Crystal record: Au5Ag6Al3 (P3m1)

This crystal was modelled from Au5Ag6In3 (P3m1; itself made from Ag by substitution) by replacing In by Al.

PBEsol: plane-wave DFT (VASP), gave the structure
SevenNet-0: machine-learned potential, relaxed for itself

Computing times, on virtual CPUs of a shared server
Method | k-points | One run
PBEsol (VASP) | 12×12×1 | 3.8 min on 1 CPU
SevenNet-0 | n/a | under 1 s on 1 CPU
One run is the wall time to compute the 14-atom cell from scratch, at fixed geometry with those k-points, plus any analysis of its bands, orbitals and charges, which differs between methods.

The density of states is a broadened average over interpolated bands, and can be 20% or more from the value at the Fermi level itself.

data_Au5Ag6Al3
_symmetry_space_group_name_H-M 'P3m1'
_symmetry_Int_Tables_number 156
_cell_length_a 2.912
_cell_length_b 2.912
_cell_length_c 31.501
_cell_angle_alpha 90
_cell_angle_beta 90
_cell_angle_gamma 120
loop_
_atom_site_label
_atom_site_fract_x
_atom_site_fract_y
_atom_site_fract_z
Ag1 0.3333 0.6667 0.1135
Ag2 0 0 0.3232
Ag3 0 0 0.4609
Ag4 0.3333 0.6667 0.5359
Ag5 0 0 0.7444
Ag6 0.3333 0.6667 0.8174
Al1 0.3333 0.6667 0.254
Al2 0.3333 0.6667 0.3932
Al3 0 0 0.6035
Au1 0 0 0.04
Au2 0 0 0.1886
Au3 0.3333 0.6667 0.6691
Au4 0 0 0.8909
Au5 0.3333 0.6667 0.9653

At 0 K, SevenNet-0 finds no imaginary vibration in a supercell of 56 atoms.

Formation energy (eV/atom): PBEsol gives −0.085, SevenNet-0 gives −0.067
Volume per atom (Å³): PBEsol gives 16.53, SevenNet-0 gives 17.70
Bulk modulus (GPa): SevenNet-0 gives 98
Density of states within 0.4 eV of E_F (states/eV per atom): PBEsol gives 0.26

It has no band gap in PBEsol.